Computed properties of Zr10AlGaPb6 (P-31m)

Zr10AlGaPb6 was derived from Zr5AlSn3 (P63/mcm) by replacing 50% of the Al by Ga in an ordered pattern, then replacing Sn by Pb.

VASP relaxed the cell in r2SCAN, with PBE PAW potentials (Al, Ga_d, Zr_sv, Pb_d), a 450 eV cutoff, Gaussian smearing of 0.1 eV. That geometry also served for LDA (GPAW). A copy was also relaxed with PBEsol (VASP) and the machine-learned potential PET-MAD-S 1.6.

Computing times, on virtual CPUs of a shared server
Method | k-points | One run
r2SCAN (VASP) | 4×4×5 | not given
r2SCAN (GPAW) | 4×4×5 | 15 min on 8 CPUs
PBEsol (VASP) | 4×4×5 | not given
LDA (GPAW) | 4×4×5 | 6.7 min on 8 CPUs
LAK (VASP) | 4×4×5 | not given
PET-MAD-S 1.6 | n/a | under 1 s on 1 CPU
One run is the wall time to compute the 18-atom cell from scratch, at fixed geometry with those k-points, plus any analysis of its bands, orbitals and charges, which differs between methods.

The density of states is a broadened average over interpolated bands, and can be 20% or more from the value at the Fermi level itself.

The crystal is trigonal (P-31m). Its primitive cell in extended XYZ format, in Å:
18
Lattice="8.8093 0 0 -4.4046 7.6291 0 0 0 5.9534" pbc="T T T"
Ga 0 0 2.977
Al 0 0 0
Zr 4.405 2.543 2.977
Zr 0 5.086 0
Zr 0 5.086 2.977
Zr 4.405 2.543 0
Zr -3.241 5.614 4.45
Zr 2.327 0 1.503
Zr 3.241 5.614 1.503
Zr 1.164 2.015 4.45
Zr 6.482 0 4.45
Zr -1.164 2.015 1.503
Pb -1.707 2.957 4.471
Pb 5.395 0 1.482
Pb 1.707 2.957 1.482
Pb 2.698 4.672 4.471
Pb 3.414 0 4.471
Pb -2.698 4.672 1.482

At 0 K, PET-MAD-S 1.6 finds no imaginary vibration in a supercell of 36 atoms.

Property | r2SCAN | PBEsol | PET-MAD-S 1.6 | LDA
Formation energy (eV/atom) | −0.497 | −0.461 | −0.496 | n/a
Volume per atom (Å³) | 22.23 | 21.60 | 22.30 | n/a
Bulk modulus (GPa) | n/a | n/a | 91 | n/a
Density of states within 0.4 eV of E_F (states/eV per atom) | 0.58 | 0.61 | n/a | 0.64

It has no band gap in r2SCAN, and the states at the Fermi level are mainly Zr d.